Relaxed structures: HfZrN2

One point defect at a time was put into HfZrN2: N vacancy; Zr vacancy; Hf vacancy. The perfect cell has 32 atoms. Its lattice was held, and the atoms relaxed.

A neutral N vacancy in HfZrN2 (Pmmn), 32-atom cell, relaxed in r2SCAN:
31
Lattice="5.4544 0 -5.4852 -5.4544 0 -5.4852 -5.4544 6.3299 0" pbc="T T T"
N -0.002 0.79 -9.611
N -2.724 3.952 -9.631
Zr -4.093 2.374 -8.709
Zr -4.106 5.52 -8.673
Zr -1.38 0.798 -7.768
Zr -1.38 3.949 -7.768
N -2.804 2.374 -6.817
N 0.005 2.374 -6.823
N -8.188 5.541 -6.818
N -2.734 5.536 -6.818
N -5.45 5.566 -6.821
Hf -4.071 0.76 -5.921
Hf 1.378 0.799 -5.949
Hf 1.378 3.948 -5.949
Hf -4.071 3.988 -5.921
Hf -6.835 2.374 -5
Hf -1.369 2.374 -5.014
Hf -6.801 5.519 -5.037
Hf -1.346 5.558 -5.037
N -0.007 0.785 -4.175
N -0.007 3.963 -4.175
N -2.72 0.786 -4.149
N 2.73 0.795 -4.146
N -5.457 3.957 -4.126
N -2.72 3.962 -4.149
Zr -4.079 2.374 -3.211
Zr -4.106 5.557 -3.187
Zr -1.371 0.758 -2.309
Zr -1.371 3.989 -2.309
N -2.669 2.374 -1.343
N -5.45 5.511 -1.336

A neutral N vacancy in HfZrN2 (Pmmn), 32-atom cell, relaxed in PBEsol:
31
Lattice="5.4172 0 -5.4499 -5.4172 0 -5.4499 -5.4172 6.2881 0" pbc="T T T"
N -0.002 0.789 -9.551
N -2.705 3.928 -9.564
Zr -4.054 2.358 -8.659
Zr -4.077 5.485 -8.62
Zr -1.371 0.793 -7.715
Zr -1.371 3.923 -7.715
N -2.783 2.358 -6.78
N 0.004 2.358 -6.785
N -8.131 5.504 -6.781
N -5.413 5.519 -6.784
N -2.714 5.5 -6.781
Hf -4.036 0.753 -5.881
Hf 1.368 0.794 -5.91
Hf 1.368 3.922 -5.91
Hf -4.036 3.963 -5.881
Hf -6.794 2.358 -4.967
Hf -1.361 2.358 -4.986
Hf -6.754 5.485 -5.004
Hf -1.337 5.52 -5.004
N -2.703 0.778 -4.116
N -0.006 0.785 -4.132
N 2.712 0.788 -4.114
N -5.419 3.927 -4.101
N -2.703 3.938 -4.116
N -0.006 3.931 -4.132
Zr -4.051 2.358 -3.189
Zr -4.077 5.519 -3.17
Zr -1.374 0.751 -2.294
Zr -1.374 3.965 -2.294
N -2.649 2.358 -1.339
N -5.413 5.485 -1.334

A neutral N vacancy in HfZrN2 (Pmmn), 32-atom cell, relaxed in r2SCAN+D3(BJ):
31
Lattice="5.4395 0 -5.4665 -5.4395 0 -5.4665 -5.4395 6.3074 0" pbc="T T T"
N -0.002 0.787 -9.578
N -2.717 3.938 -9.598
Zr -4.083 2.365 -8.678
Zr -4.094 5.501 -8.643
Zr -1.377 0.795 -7.741
Zr -1.377 3.935 -7.741
N -2.796 2.365 -6.795
N 0.005 2.365 -6.8
N -8.166 5.522 -6.795
N -5.435 5.546 -6.798
N -2.726 5.516 -6.795
Hf -4.062 0.759 -5.902
Hf 1.375 0.797 -5.929
Hf 1.375 3.934 -5.929
Hf -4.062 3.972 -5.902
Hf -6.814 2.365 -4.985
Hf -1.366 2.365 -4.997
Hf -6.783 5.5 -5.019
Hf -1.343 5.538 -5.019
N -0.007 0.782 -4.16
N -0.007 3.948 -4.16
N -2.713 0.783 -4.134
N 2.723 0.792 -4.132
N -5.442 3.943 -4.111
N -2.713 3.948 -4.134
Zr -4.068 2.365 -3.2
Zr -4.094 5.537 -3.177
Zr -1.366 0.757 -2.3
Zr -1.366 3.974 -2.3
N -2.662 2.365 -1.34
N -5.435 5.492 -1.332

A neutral Zr vacancy in HfZrN2 (Pmmn), 32-atom cell, relaxed in r2SCAN:
{"group": "Fmm2", "cell": {"a": 10.909, "b": 12.66, "c": 10.97}, "sites": [["Hf", "8b", 0.25, 0.25, 0.3505], ["Hf", "8c", 0, 0.1195, 0.7698], ["Hf", "8c", 0, 0.1267, 0.2744], ["Hf", "8d", 0.2443, 0, 0.3598], ["N", "8d", 0.1226, 0, 0.1949], ["N", "8d", 0.1292, 0, 0.6992], ["N", "16e", 0.1236, 0.2477, 0.6876], ["N", "16e", 0.125, 0.1263, 0.9348], ["N", "16e", 0.1283, 0.1315, 0.4309], ["Zr", "4a", 0, 0, 0.0215], ["Zr", "8c", 0, 0.2469, 0.5181], ["Zr", "16e", 0.2468, 0.122, 0.6028]]}

A neutral Zr vacancy in HfZrN2 (Pmmn), 32-atom cell, relaxed in PBEsol:
{"group": "Fmm2", "cell": {"a": 10.834, "b": 12.576, "c": 10.9}, "sites": [["Hf", "8b", 0.25, 0.25, 0.3508], ["Hf", "8c", 0, 0.12, 0.7692], ["Hf", "8c", 0, 0.1263, 0.2747], ["Hf", "8d", 0.2442, 0, 0.3589], ["N", "8d", 0.123, 0, 0.1932], ["N", "8d", 0.1291, 0, 0.6979], ["N", "16e", 0.1238, 0.2483, 0.6875], ["N", "16e", 0.1251, 0.1258, 0.9353], ["N", "16e", 0.128, 0.1307, 0.432], ["Zr", "4a", 0, 0, 0.0213], ["Zr", "8c", 0, 0.2467, 0.5182], ["Zr", "16e", 0.2466, 0.1227, 0.6032]]}

A neutral Zr vacancy in HfZrN2 (Pmmn), 32-atom cell, relaxed in r2SCAN+D3(BJ):
{"group": "Fmm2", "cell": {"a": 10.879, "b": 12.615, "c": 10.933}, "sites": [["Hf", "8b", 0.25, 0.25, 0.3506], ["Hf", "8c", 0, 0.1196, 0.7696], ["Hf", "8c", 0, 0.1265, 0.2744], ["Hf", "8d", 0.2443, 0, 0.3598], ["N", "8d", 0.1226, 0, 0.1947], ["N", "8d", 0.1291, 0, 0.6987], ["N", "16e", 0.1236, 0.2478, 0.6876], ["N", "16e", 0.125, 0.1263, 0.9348], ["N", "16e", 0.1281, 0.1312, 0.4312], ["Zr", "4a", 0, 0, 0.0213], ["Zr", "8c", 0, 0.2468, 0.5182], ["Zr", "16e", 0.2468, 0.1221, 0.6029]]}

A neutral Hf vacancy in HfZrN2 (Pmmn), 32-atom cell, relaxed in r2SCAN:
{"group": "Fmm2", "cell": {"a": 10.909, "b": 12.66, "c": 10.97}, "sites": [["Hf", "4a", 0, 0, 0.603], ["Hf", "8c", 0, 0.2477, 0.1069], ["Hf", "16e", 0.246, 0.1219, 0.0219], ["N", "8d", 0.123, 0, 0.4365], ["N", "8d", 0.1311, 0, 0.9305], ["N", "16e", 0.1243, 0.1256, 0.6848], ["N", "16e", 0.1247, 0.2475, 0.943], ["N", "16e", 0.1279, 0.1329, 0.1886], ["Zr", "8b", 0.25, 0.25, 0.2743], ["Zr", "8c", 0, 0.1195, 0.8565], ["Zr", "8c", 0, 0.1266, 0.3505], ["Zr", "8d", 0.244, 0, 0.2646]]}

A neutral Hf vacancy in HfZrN2 (Pmmn), 32-atom cell, relaxed in PBEsol:
{"group": "Fmm2", "cell": {"a": 10.834, "b": 12.576, "c": 10.9}, "sites": [["Hf", "4a", 0, 0, 0.6032], ["Hf", "8c", 0, 0.2474, 0.1066], ["Hf", "16e", 0.2461, 0.1226, 0.0218], ["N", "8d", 0.1234, 0, 0.4369], ["N", "8d", 0.1308, 0, 0.931], ["N", "16e", 0.1244, 0.1253, 0.6853], ["N", "16e", 0.1246, 0.2482, 0.942], ["N", "16e", 0.1277, 0.1318, 0.1885], ["Zr", "8b", 0.25, 0.25, 0.2738], ["Zr", "8c", 0, 0.1199, 0.8569], ["Zr", "8c", 0, 0.1262, 0.3504], ["Zr", "8d", 0.244, 0, 0.2654]]}

A neutral Hf vacancy in HfZrN2 (Pmmn), 32-atom cell, relaxed in r2SCAN+D3(BJ):
{"group": "Fmm2", "cell": {"a": 10.879, "b": 12.615, "c": 10.933}, "sites": [["Hf", "4a", 0, 0, 0.6031], ["Hf", "8c", 0, 0.2476, 0.1068], ["Hf", "16e", 0.2461, 0.122, 0.0219], ["N", "8d", 0.1231, 0, 0.4366], ["N", "8d", 0.1309, 0, 0.9309], ["N", "16e", 0.1243, 0.1256, 0.6849], ["N", "16e", 0.1247, 0.2476, 0.9429], ["N", "16e", 0.1278, 0.1325, 0.1884], ["Zr", "8b", 0.25, 0.25, 0.2742], ["Zr", "8c", 0, 0.1196, 0.8566], ["Zr", "8c", 0, 0.1265, 0.3504], ["Zr", "8d", 0.244, 0, 0.2647]]}
